Relaxed structures: Mg3P2

In Mg3P2, every P atom was replaced by As or Sb. Each began in the structure of Mg3P2, and the atoms and the lattice relaxed within its symmetry.

Mg3P2 (Pn-3m), relaxed in PBE+D3 (Quantum ESPRESSO):
{"group": "Pn-3m", "origin": 2, "cell": {"a": 5.951}, "sites": [["Mg", "6d", 0.25, 0.25, 0.75], ["P", "4b", 0, 0, 0]]}

Mg3P2 (Pn-3m), relaxed in PW91 (SIESTA):
{"group": "Pn-3m", "origin": 2, "cell": {"a": 6.085}, "sites": [["Mg", "6d", 0.25, 0.25, 0.75], ["P", "4b", 0, 0, 0]]}

Mg3As2 (Pn-3m), unstable to distortion according to a learned potential, relaxed in PBE+D3 (Quantum ESPRESSO):
{"group": "Pn-3m", "origin": 2, "cell": {"a": 6.139}, "sites": [["As", "4b", 0, 0, 0], ["Mg", "6d", 0.25, 0.25, 0.75]]}

Mg3As2 (Pn-3m), unstable to distortion according to a learned potential, relaxed in PW91 (SIESTA):
{"group": "Pn-3m", "origin": 2, "cell": {"a": 6.266}, "sites": [["As", "4b", 0, 0, 0], ["Mg", "6d", 0.25, 0.25, 0.75]]}

Mg3Sb2 (Pn-3m), unstable to distortion according to a learned potential, relaxed in PBEsol (VASP):
{"group": "Pn-3m", "origin": 2, "cell": {"a": 6.61}, "sites": [["Mg", "6d", 0.25, 0.25, 0.75], ["Sb", "4b", 0, 0, 0]]}

Mg3Sb2 (Pn-3m), unstable to distortion according to a learned potential, relaxed in PBE+D3 (Quantum ESPRESSO):
{"group": "Pn-3m", "origin": 2, "cell": {"a": 6.592}, "sites": [["Mg", "6d", 0.25, 0.25, 0.75], ["Sb", "4b", 0, 0, 0]]}

Mg3Sb2 (Pn-3m), unstable to distortion according to a learned potential, relaxed in PW91 (SIESTA):
{"group": "Pn-3m", "origin": 2, "cell": {"a": 6.704}, "sites": [["Mg", "6d", 0.25, 0.25, 0.75], ["Sb", "4b", 0, 0, 0]]}

Mg3As2 (Pn-3m), held on the lattice of Mg3P2, relaxed in PBEsol (VASP):
{"group": "Pn-3m", "origin": 2, "cell": {"a": 5.982}, "sites": [["As", "4b", 0, 0, 0], ["Mg", "6d", 0.25, 0.25, 0.75]]}

Mg3As2 (Pn-3m), held on the lattice of Mg3P2, relaxed in PBE+D3 (Quantum ESPRESSO):
{"group": "Pn-3m", "origin": 2, "cell": {"a": 5.951}, "sites": [["As", "4b", 0, 0, 0], ["Mg", "6d", 0.25, 0.25, 0.75]]}

Mg3As2 (Pn-3m), held on the lattice of Mg3P2, relaxed in PW91 (SIESTA):
{"group": "Pn-3m", "origin": 2, "cell": {"a": 6.085}, "sites": [["As", "4b", 0, 0, 0], ["Mg", "6d", 0.25, 0.25, 0.75]]}
